Relaxed structures: YInSc2Al2N6

In YInSc2Al2N6, every Al atom was replaced by B or Ga. Each began in the structure of YInSc2Al2N6, and the atoms and the lattice relaxed within its symmetry.

YInSc2Al2N6 (Cm), relaxed in BEEF-vdW (VASP):
{"group": "Cm", "cell": {"a": 10.529, "b": 3.193, "c": 8.985, "beta": 115.28}, "sites": [["Al", "2a", 0.1714, 0, 0.8447], ["Al", "2a", 0.3347, 0.5, 0.1579], ["In", "2a", 0.3342, 0.5, 0.672], ["N", "2a", 0.0156, 0.5, 0.7608], ["N", "2a", 0.1641, 0, 0.6005], ["N", "2a", 0.1709, 0, 0.0701], ["N", "2a", 0.3234, 0.5, 0.9248], ["N", "2a", 0.3417, 0.5, 0.4073], ["N", "2a", 0.4825, 0, 0.2359], ["Sc", "2a", 0.0014, 0.5, 0.5085], ["Sc", "2a", 0.4961, 0, 0.9919], ["Y", "2a", 0.1639, 0, 0.3257]]}

YInSc2B2N6 (Cm), unstable to distortion according to a learned potential, relaxed in PBEsol (our DFT code):
{"group": "Cm", "cell": {"a": 10.791, "b": 3.022, "c": 8.385, "beta": 101.66}, "sites": [["B", "2a", 0.0803, 0, 0.7822], ["B", "2a", 0.227, 0.5, 0.996], ["In", "2a", 0.236, 0, 0.3401], ["N", "2a", 0.0949, 0.5, 0.283], ["N", "2a", 0.1484, 0, 0.9669], ["N", "2a", 0.1538, 0, 0.646], ["N", "2a", 0.3558, 0.5, 0.0089], ["N", "2a", 0.3755, 0.5, 0.4549], ["N", "2a", 0.4906, 0, 0.7695], ["Sc", "2a", 0.0201, 0.5, 0.4992], ["Sc", "2a", 0.4951, 0, 0.0472], ["Y", "2a", 0.3225, 0.5, 0.7063]]}

YInSc2B2N6 (Cm), unstable to distortion according to a learned potential, relaxed in HSE06 (our DFT code):
{"group": "Cm", "cell": {"a": 10.822, "b": 3.028, "c": 8.435, "beta": 102.16}, "sites": [["B", "2a", 0.0812, 0, 0.783], ["B", "2a", 0.2293, 0.5, 0.9941], ["In", "2a", 0.2338, 0, 0.3399], ["N", "2a", 0.0938, 0.5, 0.2841], ["N", "2a", 0.1504, 0, 0.9667], ["N", "2a", 0.1531, 0, 0.6475], ["N", "2a", 0.3569, 0.5, 0.0082], ["N", "2a", 0.3731, 0.5, 0.4546], ["N", "2a", 0.4908, 0, 0.7698], ["Sc", "2a", 0.0188, 0.5, 0.4998], ["Sc", "2a", 0.4961, 0, 0.0472], ["Y", "2a", 0.3226, 0.5, 0.7052]]}

YInSc2Ga2N6 (Cm), relaxed in r2SCAN (our DFT code):
{"group": "Cm", "cell": {"a": 11.442, "b": 3.31, "c": 8.535, "beta": 112.28}, "sites": [["Ga", "2a", 0.2076, 0, 0.8815], ["Ga", "2a", 0.3997, 0.5, 0.198], ["In", "2a", 0.3128, 0.5, 0.6646], ["N", "2a", 0.0149, 0.5, 0.253], ["N", "2a", 0.1203, 0, 0.0287], ["N", "2a", 0.1515, 0, 0.6216], ["N", "2a", 0.3231, 0.5, 0.9499], ["N", "2a", 0.3419, 0.5, 0.3832], ["N", "2a", 0.4391, 0, 0.7139], ["Sc", "2a", 0.0054, 0.5, 0.5245], ["Sc", "2a", 0.4989, 0, 0.973], ["Y", "2a", 0.1847, 0, 0.308]]}

YInSc2Ga2N6 (Cm), relaxed in PBEsol (our DFT code):
{"group": "Cm", "cell": {"a": 11.31, "b": 3.297, "c": 8.526, "beta": 112.49}, "sites": [["Ga", "2a", 0.2044, 0, 0.8779], ["Ga", "2a", 0.3961, 0.5, 0.1964], ["In", "2a", 0.3155, 0.5, 0.664], ["N", "2a", 0.0142, 0.5, 0.2529], ["N", "2a", 0.1215, 0, 0.0323], ["N", "2a", 0.1518, 0, 0.6178], ["N", "2a", 0.3221, 0.5, 0.9478], ["N", "2a", 0.3421, 0.5, 0.3861], ["N", "2a", 0.4443, 0, 0.7168], ["Sc", "2a", 0.0061, 0.5, 0.5225], ["Sc", "2a", 0.4986, 0, 0.9751], ["Y", "2a", 0.1833, 0, 0.3105]]}

YInSc2Ga2N6 (Cm), relaxed in BEEF-vdW (VASP):
{"group": "Cm", "cell": {"a": 11.58, "b": 3.34, "c": 8.659, "beta": 112.58}, "sites": [["Ga", "2a", 0.2076, 0, 0.883], ["Ga", "2a", 0.4019, 0.5, 0.1991], ["In", "2a", 0.3112, 0.5, 0.6644], ["N", "2a", 0.0183, 0.5, 0.2545], ["N", "2a", 0.1189, 0, 0.0281], ["N", "2a", 0.1487, 0, 0.6231], ["N", "2a", 0.3237, 0.5, 0.951], ["N", "2a", 0.3418, 0.5, 0.3811], ["N", "2a", 0.4383, 0, 0.7132], ["Sc", "2a", 0.0051, 0.5, 0.5252], ["Sc", "2a", 0.4987, 0, 0.9721], ["Y", "2a", 0.1858, 0, 0.3053]]}

YInSc2Ga2N6 (Cm), relaxed in r2SCAN+SOC (our DFT code):
{"group": "Cm", "cell": {"a": 11.443, "b": 3.309, "c": 8.535, "beta": 112.29}, "sites": [["Ga", "2a", 0.2077, 0, 0.8816], ["Ga", "2a", 0.3997, 0.5, 0.198], ["In", "2a", 0.3128, 0.5, 0.6647], ["N", "2a", 0.0149, 0.5, 0.2531], ["N", "2a", 0.1203, 0, 0.0287], ["N", "2a", 0.1515, 0, 0.6217], ["N", "2a", 0.3232, 0.5, 0.9499], ["N", "2a", 0.3418, 0.5, 0.3831], ["N", "2a", 0.439, 0, 0.7138], ["Sc", "2a", 0.0054, 0.5, 0.5245], ["Sc", "2a", 0.4989, 0, 0.973], ["Y", "2a", 0.1847, 0, 0.308]]}

YInSc2Ga2N6 (Cm), relaxed in HSE06 (our DFT code):
{"group": "Cm", "cell": {"a": 11.397, "b": 3.305, "c": 8.516, "beta": 112.25}, "sites": [["Ga", "2a", 0.2068, 0, 0.8801], ["Ga", "2a", 0.3984, 0.5, 0.1973], ["In", "2a", 0.3145, 0.5, 0.6652], ["N", "2a", 0.0142, 0.5, 0.2531], ["N", "2a", 0.1208, 0, 0.0299], ["N", "2a", 0.152, 0, 0.62], ["N", "2a", 0.3229, 0.5, 0.9492], ["N", "2a", 0.3411, 0.5, 0.3837], ["N", "2a", 0.4403, 0, 0.7149], ["Sc", "2a", 0.0055, 0.5, 0.5241], ["Sc", "2a", 0.4993, 0, 0.9739], ["Y", "2a", 0.1842, 0, 0.3088]]}

YInSc2Ga2N6 (Cm), held on the lattice of YInSc2Al2N6, relaxed in r2SCAN (our DFT code):
{"group": "Cm", "cell": {"a": 10.454, "b": 3.169, "c": 8.924, "beta": 115.27}, "sites": [["Ga", "2a", 0.1624, 0, 0.8374], ["Ga", "2a", 0.3291, 0.5, 0.1571], ["In", "2a", 0.1665, 0, 0.3301], ["N", "2a", 0.0138, 0.5, 0.7606], ["N", "2a", 0.157, 0, 0.5853], ["N", "2a", 0.1735, 0, 0.0781], ["N", "2a", 0.3335, 0.5, 0.9297], ["N", "2a", 0.3357, 0.5, 0.4048], ["N", "2a", 0.4922, 0, 0.2437], ["Sc", "2a", 0.0046, 0.5, 0.0097], ["Sc", "2a", 0.4972, 0, 0.4898], ["Y", "2a", 0.3344, 0.5, 0.6738]]}

YInSc2Ga2N6 (Cm), held on the lattice of YInSc2Al2N6, relaxed in PBEsol (our DFT code):
{"group": "Cm", "cell": {"a": 10.408, "b": 3.159, "c": 8.893, "beta": 115.32}, "sites": [["Ga", "2a", 0.1708, 0, 0.8431], ["Ga", "2a", 0.3373, 0.5, 0.1642], ["In", "2a", 0.3335, 0.5, 0.669], ["N", "2a", 0.0085, 0.5, 0.7565], ["N", "2a", 0.1636, 0, 0.5938], ["N", "2a", 0.1658, 0, 0.0707], ["N", "2a", 0.3268, 0.5, 0.922], ["N", "2a", 0.3435, 0.5, 0.414], ["N", "2a", 0.4872, 0, 0.24], ["Sc", "2a", 0.0032, 0.5, 0.5104], ["Sc", "2a", 0.4946, 0, 0.9902], ["Y", "2a", 0.1653, 0, 0.3262]]}

YInSc2Ga2N6 (Cm), held on the lattice of YInSc2Al2N6, relaxed in HSE06 (our DFT code):
{"group": "Cm", "cell": {"a": 10.422, "b": 3.161, "c": 8.9, "beta": 115.24}, "sites": [["Ga", "2a", 0.1627, 0, 0.8378], ["Ga", "2a", 0.3292, 0.5, 0.1574], ["In", "2a", 0.1667, 0, 0.3301], ["N", "2a", 0.0136, 0.5, 0.7604], ["N", "2a", 0.1573, 0, 0.585], ["N", "2a", 0.173, 0, 0.0783], ["N", "2a", 0.3332, 0.5, 0.9294], ["N", "2a", 0.3359, 0.5, 0.4049], ["N", "2a", 0.4924, 0, 0.2437], ["Sc", "2a", 0.0043, 0.5, 0.0095], ["Sc", "2a", 0.4974, 0, 0.49], ["Y", "2a", 0.3344, 0.5, 0.6736]]}
